Relaxed structures from a DFT study of Ce on Zr's site in ZrO2 (Pca21)

They can include metastable forms and reference structures, such as a clean host or a free molecule. Learned potentials proposed many of the starting structures, and made any amorphous part.

A periodic cell (CeO64Zr31), relaxed in r2SCAN:
96
Lattice="10.5722 0 0 5.2861 -10.1442 0 5.2861 0 -10.1948" pbc="T T T"
Zr 13.348 -1.211 -10.19
Ce 10.687 -8.898 -10.147
O 14.647 -9.957 -8.91
O 19.862 -10.041 -8.857
O 11.987 -5.27 -8.923
O 17.284 -5.265 -8.912
O 9.336 -4.885 -8.925
O 14.644 -4.891 -8.921
O 6.736 -0.212 -8.868
O 11.981 -0.195 -8.917
O 16.59 -7.95 -8.368
O 8.707 -7.327 -8.448
O 13.945 -7.271 -8.378
O 5.99 -2.897 -8.358
O 11.278 -2.893 -8.376
O 8.642 -2.195 -8.367
O 13.925 -2.236 -8.368
O 11.348 -7.924 -8.219
Zr 15.7 -6.257 -7.652
Zr 7.765 -3.883 -7.653
Zr 10.411 -1.194 -7.654
Zr 13.088 -8.965 -7.611
Zr 18.331 -8.975 -7.648
Zr 10.397 -6.224 -7.632
Zr 13.049 -3.905 -7.648
Zr 5.125 -1.214 -7.617
O 14.447 -9.97 -6.354
O 6.509 -5.264 -6.37
O 11.789 -5.265 -6.358
O 9.144 -4.887 -6.372
O 14.437 -4.89 -6.375
O 11.79 -0.191 -6.373
O 9.146 -9.956 -6.348
O 6.505 -0.195 -6.347
O 7.225 -7.955 -5.828
O 12.539 -7.984 -5.756
O 9.863 -7.257 -5.823
O 15.155 -7.262 -5.826
O 7.217 -2.881 -5.826
O 12.506 -2.887 -5.818
O 4.572 -2.193 -5.81
O 9.862 -2.197 -5.823
Zr 10.735 -8.96 -5.101
Zr 16.021 -8.962 -5.098
Zr 8.095 -6.262 -5.098
Zr 13.378 -6.257 -5.096
Zr 5.452 -3.893 -5.111
Zr 10.733 -3.884 -5.093
Zr 8.092 -1.188 -5.091
Zr 13.37 -1.183 -5.096
O 9.358 -9.957 -3.815
O 14.643 -9.953 -3.818
O 6.713 -5.253 -3.833
O 11.996 -5.256 -3.817
O 9.353 -4.885 -3.824
O 14.633 -4.868 -3.837
O 6.709 -0.193 -3.81
O 11.993 -0.178 -3.837
O 5.995 -7.951 -3.268
O 11.272 -7.957 -3.265
O 8.647 -7.262 -3.284
O 13.925 -7.251 -3.278
O 5.99 -2.882 -3.278
O 11.274 -2.878 -3.271
O 3.344 -2.175 -3.262
O 8.64 -2.199 -3.282
Zr 7.778 -8.971 -2.566
Zr 13.042 -8.956 -2.564
Zr 10.411 -6.253 -2.557
Zr 5.126 -6.225 -2.591
Zr 7.764 -3.89 -2.563
Zr 13.047 -3.872 -2.556
Zr 5.127 -1.178 -2.548
Zr 10.406 -1.181 -2.547
O 14.364 -10.024 -1.304
O 9.159 -9.934 -1.265
O 11.789 -5.253 -1.273
O 6.504 -5.248 -1.284
O 9.152 -4.87 -1.278
O 3.857 -4.829 -1.286
O 1.281 -0.244 -1.307
O 6.484 -0.181 -1.264
O 7.27 -7.909 -0.771
O 4.547 -7.141 -0.793
O 12.523 -7.955 -0.725
O 9.889 -7.239 -0.72
O 1.937 -2.893 -0.703
O 7.21 -2.891 -0.736
O 4.581 -2.176 -0.717
O 9.864 -2.188 -0.715
Zr 10.733 -8.954 -0.003
Zr 8.113 -6.232 -0.005
Zr 13.358 -6.222 -0.027
Zr 5.437 -3.892 -0.013
Zr 10.733 -3.881 -0.002
Zr 2.81 -1.178 -0.01

A periodic cell (CeO64Zr31, charge +2), relaxed in r2SCAN:
96
Lattice="10.5722 0 0 5.2861 -10.1442 0 5.2861 0 -10.1948" pbc="T T T"
Zr 13.452 -6.088 -10.175
Zr 16.009 -3.823 -10.19
Zr 13.3 -1.226 -10.173
Zr 18.509 -6.189 -10.128
Ce 10.603 -9.11 -9.997
O 14.654 -9.959 -8.913
O 11.97 -5.28 -8.925
O 17.253 -5.234 -8.887
O 9.307 -4.904 -8.916
O 14.637 -4.877 -8.91
O 11.962 -0.175 -8.913
O 19.81 -10.126 -8.769
O 6.746 -0.248 -8.844
O 8.808 -7.435 -8.638
O 16.635 -7.886 -8.438
O 13.942 -7.28 -8.426
O 11.271 -2.896 -8.403
O 13.914 -2.273 -8.357
O 8.648 -2.196 -8.376
O 5.987 -2.909 -8.327
O 11.347 -7.977 -8.187
Zr 13.096 -8.957 -7.59
Zr 18.315 -8.979 -7.636
Zr 15.676 -6.264 -7.625
Zr 10.402 -6.247 -7.643
Zr 7.781 -3.864 -7.624
Zr 13.021 -3.906 -7.617
Zr 10.403 -1.207 -7.646
Zr 5.119 -1.276 -7.537
O 6.504 -5.267 -6.377
O 9.143 -4.912 -6.373
O 14.419 -4.904 -6.363
O 11.784 -0.193 -6.374
O 9.127 -9.967 -6.318
O 14.443 -9.984 -6.349
O 11.771 -5.287 -6.343
O 6.503 -0.2 -6.333
O 7.197 -7.939 -5.892
O 9.825 -7.289 -5.874
O 15.128 -7.275 -5.843
O 7.208 -2.87 -5.823
O 12.479 -2.893 -5.819
O 4.543 -2.202 -5.774
O 9.845 -2.217 -5.825
O 12.539 -7.988 -5.734
Zr 10.724 -8.967 -5.11
Zr 16.005 -8.969 -5.11
Zr 8.092 -6.279 -5.115
Zr 13.362 -6.261 -5.065
Zr 5.452 -3.895 -5.129
Zr 10.725 -3.891 -5.077
Zr 8.086 -1.178 -5.079
Zr 13.347 -1.201 -5.088
O 6.712 -5.232 -3.872
O 9.332 -9.958 -3.807
O 14.638 -9.938 -3.806
O 11.998 -5.258 -3.789
O 9.339 -4.893 -3.822
O 14.625 -4.827 -3.832
O 6.687 -0.193 -3.809
O 11.975 -0.189 -3.842
O 6.052 -7.928 -3.362
O 11.273 -7.935 -3.283
O 8.637 -7.273 -3.297
O 6 -2.866 -3.303
O 8.658 -2.162 -3.263
O 13.999 -7.255 -3.233
O 11.284 -2.885 -3.24
O 3.321 -2.179 -3.24
Zr 5.216 -6.177 -2.704
Zr 7.774 -9.011 -2.637
Zr 13.027 -8.946 -2.586
Zr 10.393 -6.25 -2.562
Zr 7.769 -3.855 -2.586
Zr 5.118 -1.192 -2.558
Zr 13.054 -3.896 -2.524
Zr 10.405 -1.173 -2.541
O 14.34 -9.99 -1.267
O 9.115 -9.91 -1.25
O 3.879 -5.114 -1.261
O 6.556 -5.13 -1.346
O 9.179 -4.796 -1.271
O 1.29 -0.195 -1.291
O 6.451 -0.163 -1.26
O 11.738 -5.249 -1.245
O 12.551 -7.913 -0.768
O 6.915 -7.678 -0.836
O 9.732 -7.28 -0.761
O 5.497 -7.189 -0.821
O 4.55 -2.234 -0.759
O 1.962 -2.927 -0.679
O 7.204 -2.864 -0.741
O 9.891 -2.109 -0.67
Zr 10.719 -8.952 -0.005
Zr 5.431 -3.909 -0.012
Zr 2.822 -1.186 -0.006

A periodic cell (CeO64Zr31, charge -2), relaxed in r2SCAN:
96
Lattice="10.5722 0 0 5.2861 -10.1442 0 5.2861 0 -10.1948" pbc="T T T"
Zr 16.021 -3.888 -10.186
Zr 13.342 -1.207 -10.186
Ce 10.682 -8.889 -10.131
O 9.324 -4.881 -8.951
O 14.629 -9.966 -8.933
O 11.985 -5.267 -8.929
O 17.266 -5.295 -8.908
O 14.632 -4.898 -8.93
O 11.947 -0.209 -8.917
O 19.802 -10.079 -8.835
O 6.733 -0.3 -8.831
O 8.697 -7.327 -8.468
O 16.576 -7.973 -8.364
O 13.936 -7.275 -8.377
O 5.979 -2.927 -8.351
O 11.274 -2.898 -8.382
O 13.916 -2.261 -8.376
O 8.647 -2.214 -8.377
O 11.335 -7.939 -8.13
Zr 18.332 -8.979 -7.665
Zr 15.687 -6.267 -7.662
Zr 7.754 -3.889 -7.662
Zr 10.396 -1.196 -7.668
Zr 13.051 -8.985 -7.62
Zr 10.396 -6.229 -7.644
Zr 13.043 -3.913 -7.643
Zr 5.121 -1.203 -7.623
O 14.458 -9.982 -6.367
O 6.506 -5.273 -6.368
O 11.797 -5.288 -6.353
O 9.143 -4.89 -6.384
O 14.448 -4.889 -6.384
O 11.8 -0.207 -6.381
O 9.156 -9.94 -6.342
O 6.514 -0.227 -6.309
O 7.224 -7.96 -5.838
O 9.854 -7.259 -5.819
O 15.156 -7.267 -5.826
O 7.22 -2.89 -5.823
O 12.506 -2.896 -5.816
O 4.568 -2.201 -5.81
O 9.858 -2.205 -5.831
O 12.545 -8.002 -5.733
Zr 10.742 -8.954 -5.104
Zr 16.024 -8.977 -5.108
Zr 8.093 -6.261 -5.112
Zr 13.372 -6.259 -5.108
Zr 5.451 -3.891 -5.118
Zr 10.736 -3.887 -5.1
Zr 8.094 -1.184 -5.091
Zr 13.375 -1.177 -5.107
O 14.621 -4.863 -3.851
O 9.355 -9.959 -3.822
O 14.639 -9.952 -3.828
O 6.713 -5.254 -3.838
O 11.987 -5.26 -3.813
O 9.345 -4.885 -3.837
O 6.714 -0.196 -3.793
O 11.981 -0.193 -3.844
O 5.982 -7.951 -3.296
O 11.258 -7.966 -3.251
O 8.646 -7.261 -3.302
O 13.904 -7.245 -3.296
O 5.983 -2.883 -3.285
O 11.262 -2.883 -3.281
O 3.337 -2.17 -3.272
O 8.636 -2.207 -3.287
Zr 7.761 -8.965 -2.57
Zr 13.041 -8.952 -2.554
Zr 5.111 -6.224 -2.595
Zr 10.405 -6.249 -2.564
Zr 7.756 -3.89 -2.566
Zr 13.033 -3.856 -2.561
Zr 5.125 -1.169 -2.554
Zr 10.403 -1.174 -2.534
O 14.34 -10.045 -1.321
O 9.165 -9.921 -1.279
O 11.794 -5.26 -1.277
O 6.499 -5.245 -1.287
O 9.147 -4.874 -1.29
O 3.858 -4.784 -1.306
O 1.306 -0.261 -1.317
O 6.476 -0.196 -1.256
O 4.499 -7.104 -0.854
O 7.297 -7.874 -0.83
O 12.518 -7.962 -0.728
O 9.902 -7.227 -0.718
O 1.934 -2.901 -0.702
O 7.205 -2.892 -0.747
O 4.581 -2.168 -0.728
O 9.868 -2.193 -0.703
Zr 10.73 -8.957 -0.009
Zr 8.103 -6.239 -0.012
Zr 13.367 -6.208 -0.049
Zr 5.432 -3.887 -0.025
Zr 2.8 -1.166 -0.025

A periodic cell (CeO64Zr31, charge -2, atomic moments summing to 1.7 μB), relaxed in r2SCAN:
96
Lattice="10.5722 0 0 5.2861 -10.1442 0 5.2861 0 -10.1948" pbc="T T T"
Zr 16.023 -3.876 -10.184
Zr 13.343 -1.211 -10.188
Ce 10.664 -8.872 -10.133
O 14.632 -9.958 -8.922
O 11.984 -5.286 -8.924
O 17.276 -5.284 -8.906
O 9.32 -4.876 -8.94
O 14.643 -4.9 -8.924
O 11.944 -0.221 -8.923
O 19.796 -10.097 -8.833
O 6.738 -0.289 -8.826
O 8.703 -7.34 -8.467
O 16.581 -7.973 -8.362
O 13.942 -7.274 -8.376
O 11.272 -2.908 -8.366
O 13.923 -2.278 -8.382
O 8.649 -2.21 -8.364
O 5.983 -2.925 -8.344
O 11.34 -7.957 -8.062
Zr 18.337 -8.993 -7.666
Zr 15.699 -6.266 -7.661
Zr 7.763 -3.889 -7.655
Zr 13.048 -3.92 -7.653
Zr 10.399 -1.196 -7.666
Zr 13.06 -8.979 -7.612
Zr 10.393 -6.244 -7.639
Zr 5.121 -1.199 -7.625
O 14.468 -9.977 -6.361
O 6.515 -5.275 -6.366
O 11.803 -5.281 -6.35
O 9.151 -4.884 -6.374
O 14.451 -4.888 -6.383
O 11.807 -0.207 -6.382
O 9.171 -9.924 -6.329
O 6.519 -0.216 -6.314
O 7.23 -7.954 -5.839
O 15.163 -7.26 -5.827
O 9.865 -7.24 -5.789
O 7.226 -2.886 -5.818
O 12.515 -2.895 -5.811
O 4.573 -2.19 -5.804
O 9.866 -2.2 -5.823
O 12.567 -8.009 -5.701
Zr 10.744 -8.951 -5.1
Zr 16.033 -8.966 -5.115
Zr 8.099 -6.264 -5.099
Zr 13.381 -6.257 -5.105
Zr 5.46 -3.888 -5.12
Zr 10.739 -3.888 -5.1
Zr 8.096 -1.181 -5.091
Zr 13.384 -1.173 -5.105
O 14.626 -4.855 -3.851
O 11.989 -0.175 -3.852
O 9.361 -9.957 -3.813
O 14.646 -9.943 -3.828
O 11.991 -5.257 -3.812
O 6.719 -5.239 -3.836
O 9.352 -4.872 -3.826
O 6.715 -0.194 -3.794
O 5.994 -7.941 -3.298
O 8.65 -7.248 -3.284
O 13.912 -7.238 -3.292
O 5.982 -2.877 -3.28
O 11.268 -2.874 -3.279
O 3.337 -2.162 -3.26
O 8.636 -2.197 -3.285
O 11.26 -7.964 -3.242
Zr 7.773 -8.96 -2.564
Zr 13.044 -8.944 -2.562
Zr 5.115 -6.215 -2.598
Zr 10.41 -6.246 -2.557
Zr 7.761 -3.883 -2.563
Zr 13.037 -3.856 -2.559
Zr 5.127 -1.169 -2.542
Zr 10.41 -1.168 -2.543
O 14.337 -10.052 -1.327
O 9.173 -9.91 -1.267
O 11.801 -5.251 -1.271
O 6.503 -5.236 -1.288
O 9.155 -4.86 -1.283
O 3.861 -4.766 -1.3
O 1.313 -0.27 -1.332
O 6.479 -0.18 -1.259
O 4.501 -7.072 -0.862
O 7.314 -7.869 -0.827
O 12.528 -7.96 -0.723
O 9.92 -7.214 -0.707
O 1.936 -2.893 -0.695
O 7.203 -2.889 -0.744
O 4.587 -2.159 -0.706
O 9.869 -2.188 -0.712
Zr 10.73 -8.953 -0.004
Zr 8.115 -6.235 -0.016
Zr 13.374 -6.207 -0.046
Zr 5.434 -3.89 -0.015
Zr 2.8 -1.156 -0.012

A periodic cell (CeO64Zr31, charge -4, atomic moments summing to 1.7 μB), relaxed in r2SCAN:
96
Lattice="10.5722 0 0 5.2861 -10.1442 0 5.2861 0 -10.1948" pbc="T T T"
Zr 16.006 -8.952 -10.187
Zr 18.817 -6.238 -10.164
Zr 8.094 -1.173 -10.193
Ce 10.634 -8.769 -10.132
O 14.633 -4.878 -8.958
O 14.615 -9.943 -8.905
O 17.249 -5.291 -8.93
O 12.024 -5.218 -8.923
O 9.214 -4.683 -8.866
O 11.934 -0.24 -8.9
O 19.8 -10.062 -8.843
O 6.709 -0.231 -8.84
O 8.651 -7.327 -8.401
O 13.92 -7.258 -8.406
O 5.964 -2.896 -8.358
O 11.266 -2.888 -8.355
O 13.928 -2.236 -8.376
O 16.548 -7.996 -8.335
O 8.596 -2.131 -8.305
O 11.337 -7.949 -8.094
Zr 18.311 -9.006 -7.654
Zr 10.375 -6.204 -7.74
Zr 15.707 -6.246 -7.708
Zr 13.049 -3.873 -7.66
Zr 13.053 -8.962 -7.614
Zr 7.724 -3.878 -7.646
Zr 5.124 -1.169 -7.64
Zr 10.379 -1.203 -7.649
O 6.526 -5.279 -6.384
O 11.797 -5.241 -6.399
O 9.149 -4.88 -6.362
O 14.476 -4.855 -6.433
O 11.795 -0.202 -6.359
O 14.447 -9.951 -6.336
O 9.162 -9.941 -6.333
O 6.512 -0.216 -6.305
O 15.17 -7.253 -5.913
O 7.234 -7.962 -5.839
O 12.548 -7.984 -5.769
O 9.876 -7.255 -5.783
O 7.227 -2.86 -5.799
O 12.523 -2.879 -5.806
O 4.576 -2.186 -5.83
O 9.877 -2.186 -5.794
Zr 13.371 -6.224 -5.21
Zr 10.779 -8.94 -5.066
Zr 16.022 -8.939 -5.113
Zr 8.128 -6.281 -5.108
Zr 5.481 -3.876 -5.139
Zr 10.736 -3.893 -5.108
Zr 13.391 -1.171 -5.088
Zr 8.097 -1.148 -5.041
O 11.994 -5.273 -3.851
O 6.727 -5.225 -3.872
O 14.614 -4.836 -3.9
O 9.381 -9.959 -3.804
O 14.7 -9.944 -3.796
O 9.359 -4.881 -3.829
O 12.012 -0.177 -3.839
O 6.764 -0.162 -3.743
O 13.928 -7.262 -3.546
O 6.038 -7.911 -3.351
O 8.669 -7.26 -3.28
O 5.986 -2.879 -3.287
O 11.28 -2.886 -3.269
O 3.348 -2.173 -3.263
O 8.646 -2.21 -3.277
O 11.307 -7.954 -3.215
Zr 5.081 -6.223 -2.687
Zr 7.775 -8.975 -2.554
Zr 10.434 -6.241 -2.559
Zr 7.76 -3.893 -2.572
Zr 13.043 -3.881 -2.564
Zr 5.148 -1.174 -2.517
Zr 10.424 -1.171 -2.511
Zr 13.144 -8.801 -2.442
O 14.325 -10.118 -1.304
O 9.173 -9.931 -1.258
O 14.744 -7.45 -1.303
O 6.524 -5.339 -1.338
O 11.825 -5.246 -1.306
O 9.17 -4.865 -1.302
O 3.92 -4.842 -1.332
O 1.313 -0.283 -1.299
O 6.474 -0.188 -1.221
O 7.305 -7.901 -0.82
O 9.899 -7.217 -0.714
O 1.948 -2.906 -0.697
O 7.196 -2.94 -0.742
O 4.568 -2.199 -0.706
O 9.863 -2.227 -0.704
O 12.461 -7.97 -0.621
Zr 8.103 -6.23 -0.042
Zr 5.428 -4.01 -0.013
Zr 10.758 -3.912 -0.02
Zr 8.038 -1.231 -0.001

A periodic cell (CeO64Zr31, charge -3, atomic moments summing to 0.9 μB), relaxed in r2SCAN:
96
Lattice="10.5722 0 0 5.2861 -10.1442 0 5.2861 0 -10.1948" pbc="T T T"
Zr 16.001 -8.953 -10.192
Zr 18.808 -6.242 -10.164
Zr 13.325 -1.238 -10.189
Ce 10.635 -8.783 -10.132
O 14.636 -4.881 -8.952
O 14.615 -9.945 -8.908
O 17.248 -5.287 -8.93
O 12.026 -5.212 -8.93
O 9.218 -4.684 -8.866
O 11.94 -0.227 -8.912
O 19.801 -10.067 -8.839
O 6.711 -0.239 -8.843
O 8.648 -7.325 -8.399
O 13.921 -7.26 -8.398
O 5.966 -2.895 -8.357
O 11.269 -2.885 -8.353
O 13.93 -2.236 -8.364
O 16.548 -7.996 -8.336
O 8.601 -2.134 -8.31
O 11.342 -7.951 -8.094
Zr 18.315 -9.01 -7.651
Zr 15.708 -6.253 -7.705
Zr 10.378 -6.206 -7.734
Zr 13.054 -3.879 -7.655
Zr 10.381 -1.203 -7.656
Zr 13.056 -8.971 -7.613
Zr 7.727 -3.876 -7.648
Zr 5.124 -1.174 -7.636
O 6.517 -5.262 -6.391
O 11.799 -5.243 -6.397
O 9.146 -4.876 -6.357
O 14.474 -4.857 -6.424
O 11.794 -0.205 -6.368
O 14.447 -9.956 -6.335
O 9.162 -9.939 -6.328
O 6.509 -0.21 -6.312
O 15.174 -7.25 -5.895
O 7.234 -7.958 -5.842
O 12.551 -7.99 -5.76
O 9.874 -7.255 -5.79
O 7.224 -2.859 -5.794
O 12.522 -2.883 -5.798
O 4.577 -2.184 -5.819
O 9.874 -2.186 -5.799
Zr 13.371 -6.229 -5.203
Zr 10.773 -8.935 -5.074
Zr 16.024 -8.948 -5.116
Zr 8.128 -6.282 -5.113
Zr 5.473 -3.878 -5.137
Zr 10.732 -3.892 -5.113
Zr 13.39 -1.177 -5.085
Zr 8.097 -1.153 -5.044
O 12.004 -5.254 -3.853
O 6.727 -5.229 -3.876
O 14.621 -4.843 -3.886
O 9.391 -9.965 -3.799
O 14.706 -9.95 -3.793
O 9.366 -4.882 -3.823
O 12.018 -0.171 -3.846
O 6.777 -0.148 -3.755
O 13.922 -7.261 -3.53
O 6.04 -7.914 -3.352
O 8.672 -7.269 -3.291
O 5.989 -2.871 -3.288
O 11.283 -2.881 -3.269
O 3.347 -2.172 -3.256
O 8.649 -2.216 -3.277
O 11.302 -7.944 -3.218
Zr 5.081 -6.235 -2.68
Zr 7.78 -8.973 -2.567
Zr 10.432 -6.241 -2.557
Zr 7.759 -3.898 -2.579
Zr 13.045 -3.88 -2.562
Zr 5.153 -1.176 -2.514
Zr 10.422 -1.18 -2.512
Zr 13.139 -8.81 -2.448
O 14.321 -10.125 -1.307
O 9.164 -9.93 -1.259
O 14.757 -7.442 -1.286
O 6.51 -5.32 -1.343
O 11.812 -5.238 -1.313
O 9.155 -4.87 -1.296
O 3.917 -4.843 -1.325
O 1.305 -0.268 -1.312
O 6.472 -0.187 -1.231
O 7.302 -7.892 -0.83
O 7.197 -2.932 -0.75
O 9.895 -7.214 -0.712
O 1.95 -2.907 -0.696
O 4.567 -2.193 -0.706
O 9.866 -2.224 -0.699
O 12.458 -7.968 -0.64
Zr 8.1 -6.233 -0.037
Zr 5.428 -3.999 -0.015
Zr 10.753 -3.916 -0.016
Zr 2.805 -1.175 -0.002

A periodic cell (CeO64Zr31, charge -3, atomic moments summing to 2.4 μB), relaxed in r2SCAN:
96
Lattice="10.5722 0 0 5.2861 -10.1442 0 5.2861 0 -10.1948" pbc="T T T"
Zr 16.03 -3.875 -10.191
Zr 13.347 -1.204 -10.19
Ce 10.658 -8.863 -10.136
O 14.631 -9.958 -8.929
O 11.978 -5.287 -8.928
O 17.273 -5.285 -8.906
O 9.314 -4.868 -8.948
O 14.637 -4.9 -8.94
O 11.945 -0.222 -8.917
O 19.798 -10.1 -8.82
O 6.741 -0.279 -8.816
O 8.702 -7.334 -8.484
O 16.571 -7.969 -8.382
O 13.931 -7.272 -8.396
O 5.984 -2.921 -8.354
O 11.273 -2.906 -8.382
O 13.926 -2.28 -8.389
O 8.645 -2.211 -8.373
O 11.338 -7.953 -8.083
Zr 18.327 -8.975 -7.673
Zr 15.694 -6.26 -7.673
Zr 7.758 -3.89 -7.652
Zr 13.041 -3.918 -7.656
Zr 10.396 -1.194 -7.671
Zr 13.066 -8.972 -7.608
Zr 10.392 -6.235 -7.638
Zr 5.129 -1.204 -7.624
O 14.468 -9.979 -6.365
O 6.516 -5.29 -6.366
O 9.151 -4.882 -6.378
O 14.45 -4.884 -6.396
O 11.819 -0.227 -6.379
O 9.165 -9.929 -6.339
O 11.802 -5.28 -6.35
O 6.517 -0.221 -6.308
O 7.224 -7.951 -5.866
O 15.149 -7.267 -5.858
O 9.86 -7.245 -5.799
O 7.221 -2.882 -5.829
O 12.509 -2.891 -5.827
O 4.565 -2.189 -5.81
O 9.863 -2.209 -5.838
O 12.56 -8.004 -5.716
Zr 10.744 -8.95 -5.104
Zr 16.041 -8.96 -5.127
Zr 8.094 -6.265 -5.101
Zr 13.379 -6.248 -5.117
Zr 5.463 -3.891 -5.124
Zr 10.743 -3.885 -5.1
Zr 8.097 -1.178 -5.1
Zr 13.376 -1.171 -5.097
O 14.619 -4.853 -3.863
O 9.36 -9.958 -3.823
O 14.644 -9.935 -3.835
O 11.989 -5.261 -3.813
O 6.721 -5.23 -3.836
O 9.351 -4.869 -3.834
O 6.715 -0.195 -3.794
O 11.983 -0.172 -3.848
O 11.262 -7.965 -3.254
O 6.004 -7.918 -3.342
O 8.652 -7.245 -3.29
O 13.909 -7.239 -3.32
O 5.987 -2.874 -3.292
O 11.267 -2.864 -3.292
O 3.338 -2.161 -3.261
O 8.635 -2.192 -3.296
Zr 7.764 -8.959 -2.566
Zr 13.046 -8.938 -2.56
Zr 5.113 -6.212 -2.617
Zr 10.413 -6.245 -2.566
Zr 7.762 -3.873 -2.57
Zr 13.028 -3.854 -2.557
Zr 5.128 -1.168 -2.545
Zr 10.412 -1.155 -2.546
O 14.332 -10.056 -1.331
O 9.176 -9.913 -1.276
O 11.801 -5.264 -1.269
O 6.505 -5.244 -1.289
O 9.157 -4.855 -1.296
O 3.87 -4.775 -1.303
O 1.321 -0.291 -1.321
O 6.487 -0.192 -1.253
O 4.474 -7.095 -0.909
O 7.309 -7.869 -0.843
O 7.205 -2.887 -0.75
O 12.514 -7.954 -0.736
O 9.91 -7.22 -0.724
O 1.936 -2.898 -0.706
O 4.589 -2.162 -0.717
O 9.859 -2.198 -0.731
Zr 13.369 -6.209 -0.056
Zr 10.734 -8.952 -0.015
Zr 8.115 -6.23 -0.032
Zr 5.438 -3.889 -0.026
Zr 2.801 -1.157 -0.014

A periodic cell (CeO64Zr31, charge -1, atomic moments summing to 0.9 μB), relaxed in r2SCAN:
96
Lattice="10.5722 0 0 5.2861 -10.1442 0 5.2861 0 -10.1948" pbc="T T T"
Zr 16.021 -3.883 -10.192
Zr 13.343 -1.211 -10.183
Ce 10.666 -8.885 -10.148
O 14.638 -9.954 -8.915
O 11.982 -5.279 -8.927
O 17.278 -5.271 -8.91
O 9.331 -4.884 -8.929
O 14.645 -4.895 -8.922
O 11.955 -0.206 -8.923
O 19.807 -10.083 -8.825
O 6.751 -0.256 -8.835
O 8.707 -7.328 -8.453
O 16.59 -7.959 -8.364
O 13.947 -7.277 -8.382
O 11.279 -2.901 -8.371
O 13.928 -2.269 -8.37
O 8.65 -2.208 -8.364
O 5.984 -2.908 -8.348
O 11.352 -7.927 -8.112
Zr 18.334 -8.987 -7.659
Zr 15.699 -6.261 -7.659
Zr 7.761 -3.888 -7.658
Zr 10.403 -1.196 -7.664
Zr 13.073 -8.972 -7.608
Zr 10.394 -6.233 -7.627
Zr 13.048 -3.918 -7.649
Zr 5.121 -1.208 -7.619
O 14.453 -9.974 -6.358
O 6.509 -5.268 -6.37
O 11.792 -5.273 -6.355
O 9.142 -4.885 -6.371
O 14.442 -4.891 -6.379
O 11.796 -0.199 -6.382
O 9.152 -9.947 -6.334
O 6.505 -0.205 -6.327
O 7.231 -7.956 -5.832
O 15.16 -7.261 -5.829
O 9.865 -7.246 -5.798
O 7.221 -2.883 -5.825
O 12.512 -2.892 -5.811
O 4.573 -2.193 -5.805
O 9.866 -2.198 -5.825
O 12.559 -8.003 -5.713
Zr 10.738 -8.956 -5.099
Zr 16.027 -8.965 -5.108
Zr 8.094 -6.263 -5.095
Zr 13.379 -6.258 -5.097
Zr 5.454 -3.891 -5.115
Zr 10.735 -3.885 -5.094
Zr 8.094 -1.187 -5.091
Zr 13.374 -1.181 -5.097
O 11.99 -0.171 -3.855
O 9.362 -9.958 -3.813
O 14.646 -9.948 -3.826
O 11.993 -5.258 -3.817
O 6.717 -5.242 -3.837
O 9.354 -4.88 -3.825
O 14.628 -4.861 -3.845
O 6.712 -0.197 -3.802
O 11.264 -7.962 -3.251
O 5.992 -7.942 -3.283
O 8.652 -7.257 -3.29
O 13.917 -7.248 -3.287
O 5.985 -2.878 -3.28
O 11.269 -2.876 -3.274
O 3.339 -2.166 -3.258
O 8.639 -2.204 -3.293
Zr 7.778 -8.968 -2.567
Zr 13.043 -8.956 -2.565
Zr 10.413 -6.251 -2.56
Zr 5.114 -6.217 -2.589
Zr 7.763 -3.887 -2.564
Zr 13.041 -3.862 -2.56
Zr 5.128 -1.173 -2.544
Zr 10.408 -1.175 -2.543
O 14.33 -10.066 -1.332
O 9.169 -9.92 -1.266
O 6.504 -5.232 -1.291
O 11.795 -5.25 -1.279
O 9.155 -4.865 -1.283
O 3.856 -4.765 -1.295
O 1.319 -0.283 -1.338
O 6.476 -0.177 -1.263
O 7.324 -7.882 -0.816
O 4.511 -7.06 -0.834
O 12.533 -7.964 -0.72
O 9.92 -7.217 -0.711
O 1.936 -2.899 -0.69
O 7.208 -2.89 -0.738
O 4.588 -2.157 -0.706
O 9.869 -2.192 -0.712
Zr 10.73 -8.952 -0.007
Zr 8.114 -6.235 -0.017
Zr 13.369 -6.21 -0.045
Zr 5.432 -3.888 -0.018
Zr 2.803 -1.169 -0.013
